Relaxed structures: Mg2SeTe

The crystal structure of Mg2SeTe was changed from R3m to P4/mmm or R-3m. The composition was held, and the atoms and the lattice relaxed within each structure's symmetry.

Mg2SeTe (R3m), relaxed in r2SCAN+D3(BJ) (GPAW):
{"group": "R3m", "cell": {"a": 4.358, "c": 21.42}, "sites": [["Mg", "3a", 0, 0, 0.0006], ["Mg", "3a", 0, 0, 0.488], ["Se", "3a", 0, 0, 0.1202], ["Te", "3a", 0, 0, 0.6176]]}

Mg2SeTe (P4/mmm), relaxed in r2SCAN+D3(BJ) (GPAW):
{"group": "P4/mmm", "cell": {"a": 4.03, "c": 5.678}, "sites": [["Mg", "1a", 0, 0, 0], ["Mg", "1d", 0.5, 0.5, 0.5], ["Se", "1c", 0.5, 0.5, 0], ["Te", "1b", 0, 0, 0.5]]}

Mg2SeTe (R-3m), relaxed in r2SCAN+D3(BJ) (GPAW):
{"group": "R-3m", "cell": {"a": 4.013, "c": 19.676}, "sites": [["Mg", "6c", 0, 0, 0.2444], ["Se", "3b", 0, 0, 0.5], ["Te", "3a", 0, 0, 0]]}
